Relaxed structures: AuNiSb

In AuNiSb, one Au atom in 8 was replaced by Ag, Pt or Hg. All runs used one cell of 24 atoms, in which the atoms and the lattice relaxed.

AuNiSb (F-43m), relaxed in SCAN+rVV10 (VASP):
{"group": "F-43m", "cell": {"a": 5.971}, "sites": [["Au", "4d", 0.25, 0.25, 0.75], ["Ni", "4a", 0, 0, 0], ["Sb", "4c", 0.25, 0.25, 0.25]]}

AuNiSb (F-43m), relaxed in HSE06 (our DFT code):
{"group": "F-43m", "cell": {"a": 6.015}, "sites": [["Au", "4d", 0.25, 0.25, 0.75], ["Ni", "4a", 0, 0, 0], ["Sb", "4c", 0.25, 0.25, 0.25]]}

Ag substituting for Au in AuNiSb (F-43m), 1 in 8, relaxed in r2SCAN (our DFT code):
{"group": "F-43m", "cell": {"a": 12.064}, "sites": [["Ag", "4d", 0.25, 0.25, 0.75], ["Au", "4c", 0.25, 0.25, 0.25], ["Au", "24f", 0, 0, 0.2498], ["Ni", "16e", 0.1245, 0.1245, 0.6245], ["Ni", "16e", 0.1254, 0.1254, 0.1254], ["Sb", "4a", 0, 0, 0], ["Sb", "4b", 0, 0, 0.5], ["Sb", "24g", 0.0007, 0.25, 0.75]]}

Ag substituting for Au in AuNiSb (F-43m), 1 in 8, relaxed in PBEsol (our DFT code):
{"group": "F-43m", "cell": {"a": 11.985}, "sites": [["Ag", "4d", 0.25, 0.25, 0.75], ["Au", "4c", 0.25, 0.25, 0.25], ["Au", "24f", 0, 0, 0.2498], ["Ni", "16e", 0.1246, 0.1246, 0.6246], ["Ni", "16e", 0.1254, 0.1254, 0.1254], ["Sb", "4a", 0, 0, 0], ["Sb", "4b", 0, 0, 0.5], ["Sb", "24g", 0.0008, 0.25, 0.75]]}

Ag substituting for Au in AuNiSb (F-43m), 1 in 8, relaxed in SCAN+rVV10 (VASP):
{"group": "F-43m", "cell": {"a": 11.945}, "sites": [["Ag", "4d", 0.25, 0.25, 0.75], ["Au", "4c", 0.25, 0.25, 0.25], ["Au", "24f", 0, 0, 0.25], ["Ni", "16e", 0.1246, 0.1246, 0.6246], ["Ni", "16e", 0.1252, 0.1252, 0.1252], ["Sb", "4a", 0, 0, 0], ["Sb", "4b", 0, 0, 0.5], ["Sb", "24g", 0.0003, 0.25, 0.75]]}

Ag substituting for Au in AuNiSb (F-43m), 1 in 8, relaxed in HSE06 (our DFT code):
{"group": "F-43m", "cell": {"a": 12.031}, "sites": [["Ag", "4d", 0.25, 0.25, 0.75], ["Au", "4c", 0.25, 0.25, 0.25], ["Au", "24f", 0, 0, 0.2502], ["Ni", "16e", 0.1248, 0.1248, 0.6248], ["Ni", "16e", 0.1252, 0.1252, 0.1252], ["Sb", "4a", 0, 0, 0], ["Sb", "4b", 0, 0, 0.5], ["Sb", "24g", 0.0001, 0.25, 0.75]]}

Pt substituting for Au in AuNiSb (F-43m), 1 in 8, relaxed in r2SCAN (our DFT code):
{"group": "F-43m", "cell": {"a": 12.031}, "sites": [["Au", "4c", 0.25, 0.25, 0.25], ["Au", "24f", 0, 0, 0.2487], ["Ni", "16e", 0.1246, 0.1246, 0.6246], ["Ni", "16e", 0.1258, 0.1258, 0.1258], ["Pt", "4d", 0.25, 0.25, 0.75], ["Sb", "4a", 0, 0, 0], ["Sb", "4b", 0, 0, 0.5], ["Sb", "24g", 0.005, 0.25, 0.75]]}

Pt substituting for Au in AuNiSb (F-43m), 1 in 8, relaxed in PBEsol (our DFT code):
{"group": "F-43m", "cell": {"a": 11.956}, "sites": [["Au", "4c", 0.25, 0.25, 0.25], ["Au", "24f", 0, 0, 0.249], ["Ni", "16e", 0.1248, 0.1248, 0.6248], ["Ni", "16e", 0.1257, 0.1257, 0.1257], ["Pt", "4d", 0.25, 0.25, 0.75], ["Sb", "4a", 0, 0, 0], ["Sb", "4b", 0, 0, 0.5], ["Sb", "24g", 0.0043, 0.25, 0.75]]}

Pt substituting for Au in AuNiSb (F-43m), 1 in 8, relaxed in HSE06 (our DFT code):
{"group": "F-43m", "cell": {"a": 11.995}, "sites": [["Au", "4c", 0.25, 0.25, 0.25], ["Au", "24f", 0, 0, 0.2479], ["Ni", "16e", 0.1236, 0.1236, 0.6236], ["Ni", "16e", 0.1262, 0.1262, 0.1262], ["Pt", "4d", 0.25, 0.25, 0.75], ["Sb", "4a", 0, 0, 0], ["Sb", "4b", 0, 0, 0.5], ["Sb", "24g", 0.0069, 0.25, 0.75]]}

Hg substituting for Au in AuNiSb (F-43m), 1 in 8, relaxed in r2SCAN (our DFT code):
{"group": "F-43m", "cell": {"a": 12.104}, "sites": [["Au", "4c", 0.25, 0.25, 0.25], ["Au", "24f", 0, 0, 0.2507], ["Hg", "4d", 0.25, 0.25, 0.75], ["Ni", "16e", 0.1245, 0.1245, 0.1245], ["Ni", "16e", 0.1251, 0.1251, 0.6251], ["Sb", "4a", 0, 0, 0], ["Sb", "4b", 0, 0, 0.5], ["Sb", "24g", 0.0039, 0.25, 0.25]]}

Hg substituting for Au in AuNiSb (F-43m), 1 in 8, relaxed in PBEsol (our DFT code):
{"group": "F-43m", "cell": {"a": 12.026}, "sites": [["Au", "4c", 0.25, 0.25, 0.25], ["Au", "24f", 0, 0, 0.2507], ["Hg", "4d", 0.25, 0.25, 0.75], ["Ni", "16e", 0.1244, 0.1244, 0.1244], ["Ni", "16e", 0.1251, 0.1251, 0.6251], ["Sb", "4a", 0, 0, 0], ["Sb", "4b", 0, 0, 0.5], ["Sb", "24g", 0.0039, 0.25, 0.25]]}

Hg substituting for Au in AuNiSb (F-43m), 1 in 8, relaxed in SCAN+rVV10 (VASP):
{"group": "F-43m", "cell": {"a": 11.984}, "sites": [["Au", "4c", 0.25, 0.25, 0.25], ["Au", "24f", 0, 0, 0.2506], ["Hg", "4d", 0.25, 0.25, 0.75], ["Ni", "16e", 0.1246, 0.1246, 0.1246], ["Ni", "16e", 0.1249, 0.1249, 0.6249], ["Sb", "4a", 0, 0, 0], ["Sb", "4b", 0, 0, 0.5], ["Sb", "24g", 0.0041, 0.25, 0.25]]}

Hg substituting for Au in AuNiSb (F-43m), 1 in 8, relaxed in HSE06 (our DFT code):
{"group": "F-43m", "cell": {"a": 12.068}, "sites": [["Au", "4c", 0.25, 0.25, 0.25], ["Au", "24f", 0, 0, 0.2509], ["Hg", "4d", 0.25, 0.25, 0.75], ["Ni", "16e", 0.1245, 0.1245, 0.1245], ["Ni", "16e", 0.1255, 0.1255, 0.6255], ["Sb", "4a", 0, 0, 0], ["Sb", "4b", 0, 0, 0.5], ["Sb", "24g", 0.0042, 0.25, 0.25]]}
